Trigonal Ca4Au4AsPBi2 from first principles

Ca4Au4AsPBi2 was built from Sr2Ag2PBi (P3m1) by making a 1 + 1 superlattice of P and As (0001) planes, then replacing Ag by Au, then replacing Sr by Ca.

Method
The geometry is from r2SCAN (VASP, 520 eV cutoff) under symmetry constraints. Values from PBEsol (VASP) and the machine-learned potential SevenNet-0 follow a separate relaxation.

Computing times, on virtual CPUs of a shared AMD EPYC server
Method | k-points | One run
r2SCAN (VASP) | 8×8×2 | not given
r2SCAN (GPAW) | 8×8×2 | 19 min on 8 CPUs
PBEsol (VASP) | 8×8×2 | not given
SevenNet-0 | n/a | under 1 s on 1 CPU
One run is the wall time to compute the 12-atom cell from scratch, at fixed geometry with those k-points, plus any analysis of its bands, orbitals and charges, which differs between methods.

A machine-learned potential finds that this structure, once disturbed, distorts and gains at least 21 meV per atom. The formation energy's elemental references include orthorhombic P.

Structure
The crystal is trigonal, P3m1 (No. 156), with a = 4.571 Å, c = 16.066 Å. Its sites are As 1b (1/3, 2/3, 0.1278); P 1b (1/3, 2/3, 0.6262); Ca 1a (0, 0, 0.0015), 1a (0, 0, 0.5052), 1a (0, 0, 0.2392), 1a (0, 0, 0.7355); Au 1c (2/3, 1/3, 0.1091), 1c (2/3, 1/3, 0.6129), 1b (1/3, 2/3, 0.3420), 1b (1/3, 2/3, 0.8406); Bi 1c (2/3, 1/3, 0.3846), 1c (2/3, 1/3, 0.8818).

Stability
At 0 K, SevenNet-0 finds it unstable, with imaginary vibration in a supercell of 48 atoms (down to 38i cm⁻¹).

Properties
Property | Method and value
Formation energy (eV/atom) | r2SCAN gives −0.806, PBEsol gives −0.728, SevenNet-0 gives −0.734
Volume per atom (Å³) | r2SCAN gives 24.22, PBEsol gives 22.89, SevenNet-0 gives 24.36
Bulk modulus (GPa) | SevenNet-0 gives 45

It has no band gap in r2SCAN.